Relaxed structures: SnWS5

Shear strain was applied to SnWS5 between [010] and [100]. The strain is the decrease of the right angle between them, in hundredths of a radian. Indices refer to the conventional cell of the ordered crystal (C2). Only the atoms relaxed in the strained cells.

SnWS5 (C2), +1.5% shear strain between [010] and [100], relaxed in PBEsol (VASP) (doubtful: the cells may differ in a second way, such as a distortion that only some of them made, so their differences needn't come from the stated change):
14
Lattice="-3.5878 7.5612 0.0012 3.7016 7.6159 0.0012 -0.0371 -4.9445 -8.2152" pbc="T T T"
W 1.057 0.597 -7.894
S 0.879 -1.675 -7.667
S -0.746 1.31 -7.075
S 0.824 4.595 -6.189
S -0.861 8.419 -6.19
Sn -1.079 6.041 -5.84
S -2.497 5.369 -4.018
Sn -1.132 4.299 -2.341
S -0.823 1.94 -2.043
S 0.901 5.631 -1.978
S -0.63 8.805 -1.203
S 0.993 11.772 -0.514
W 1.163 9.443 -0.3
S 2.505 7.557 -0.129

SnWS5 (C2), +3% shear strain between [010] and [100], relaxed in PBEsol (VASP) (doubtful: the cells may differ in a second way, such as a distortion that only some of them made, so their differences needn't come from the stated change):
14
Lattice="-3.5308 7.5339 0.0012 3.7585 7.6433 0.0012 -0.0741 -4.9445 -8.2152" pbc="T T T"
W 1.055 0.602 -7.892
S 0.863 -1.667 -7.658
S -0.75 1.328 -7.087
S 0.864 4.587 -6.198
S -0.819 8.41 -6.181
Sn -1.036 6.031 -5.833
S -2.456 5.36 -4.011
Sn -1.096 4.292 -2.327
S -0.79 1.93 -2.04
S 0.938 5.627 -1.977
S -0.55 8.824 -1.222
S 1.082 11.782 -0.504
W 1.244 9.447 -0.309
S 2.563 7.548 -0.145

SnWS5 (C2), +4.5% shear strain between [010] and [100], relaxed in PBEsol (VASP) (doubtful: the cells may differ in a second way, such as a distortion that only some of them made, so their differences needn't come from the stated change):
14
Lattice="-3.4739 7.5066 0.0012 3.8154 7.6706 0.0012 -0.1112 -4.9445 -8.2152" pbc="T T T"
W 1.051 0.609 -7.892
S 0.845 -1.656 -7.645
S -0.755 1.349 -7.103
S 0.904 4.579 -6.205
S -0.777 8.401 -6.173
Sn -0.993 6.021 -5.824
S -2.415 5.347 -4.004
Sn -1.059 4.282 -2.314
S -0.757 1.918 -2.035
S 0.976 5.621 -1.978
S -0.471 8.845 -1.239
S 1.175 11.792 -0.492
W 1.323 9.452 -0.317
S 2.621 7.54 -0.161
